Relaxed structures: NbWS2Se2

In NbWS2Se2, one Nb atom in 4 was replaced by V or Bi. All runs used one cell of 24 atoms, in which the atoms and the lattice relaxed.

Bi substituting for Nb in NbWS2Se2 (P-6m2), 1 in 4, relaxed in PBE+D3(BJ) (VASP):
{"group": "P-6m2", "cell": {"a": 6.605, "c": 12.624}, "sites": [["Bi", "1b", 0, 0, 0.5], ["Nb", "3k", 0.5044, 0.0088, 0.5], ["S", "2g", 0, 0, 0.121], ["S", "6n", 0.0005, 0.5002, 0.1207], ["Se", "2h", "1/3", "2/3", 0.3658], ["Se", "6n", 0.3656, 0.1828, 0.3515], ["W", "1c", "1/3", "2/3", 0], ["W", "3j", 0.3333, 0.1666, 0]]}
